Hexagonal NbTiSi from first principles

This crystal was derived from ZrTiSi (P-62m) by replacing Zr by Nb.

Method
r2SCAN: meta-GGA DFT (our DFT code), gave the structure
HSE06: hybrid DFT (our DFT code), relaxed for itself
PBEsol: plane-wave DFT (our DFT code), relaxed for itself
PET-OMat-S: machine-learned potential, relaxed for itself

Computing times, on virtual CPUs of a shared AMD EPYC server
Method | k-points | One run
r2SCAN (our DFT code) | 5×5×9 | 34 s on 1 CPU
PBEsol (our DFT code) | 5×5×9 | 23 s on 1 CPU
r2SCAN+rVV10 (our DFT code) | 5×5×9 | 18 s on 1 CPU
mBEEF (VASP) | 5×5×9 | not given
HSE06 (our DFT code) | 5×5×9 | 61 s on 4 CPUs
HISS (our DFT code) | 5×5×9 | 69 s on 4 CPUs
PET-OMat-S | n/a | under 1 s on 1 CPU
One run is the wall time to compute the 9-atom cell from scratch, at fixed geometry with those k-points, plus any analysis of its bands, orbitals and charges, which differs between methods.

HSE06 tends to make a metal's bands too wide and its moments too large, so a GGA is often nearer to measurement. The density of states is a broadened average over interpolated bands, and can be 20% or more from the value at the Fermi level itself.

Structure
The crystal is hexagonal (P-62m). Its primitive cell in extended XYZ format, in Å:
9
Lattice="6.7993 0 0 -3.3997 5.8884 0 0 0 3.5604" pbc="T T T"
Si 0 0 0
Si 3.4 1.963 1.78
Si 0 3.926 1.78
Ti -0.86 1.49 1.78
Ti 1.721 0 1.78
Ti 2.539 4.398 1.78
Nb -1.992 3.451 0
Nb 3.985 0 0
Nb 1.407 2.438 0

Stability
At 0 K, r2SCAN finds no imaginary vibration in a supercell of 144 atoms.

Properties
Property | Method and value
Formation energy (eV/atom) | r2SCAN gives −0.729, HSE06 gives −0.784, PBEsol gives −0.730, PET-OMat-S gives −0.692
Volume per atom (Å³) | r2SCAN gives 15.84, HSE06 gives 15.66, PBEsol gives 15.52, PET-OMat-S gives 16.00
Bulk modulus (GPa) | PBEsol gives 181, PET-OMat-S gives 163
Density of states at E_F (states/eV per atom) | r2SCAN gives 0.75, HSE06 gives 0.42, PBEsol gives 0.83
Shear modulus (GPa) | PBEsol gives 94, PET-OMat-S gives 91
Debye temperature from elasticity (K) | PBEsol gives 526, PET-OMat-S gives 517

It has no band gap in r2SCAN, and the states at the Fermi level are mainly Ti d and Nb d. It has none in HSE06 or HISS either.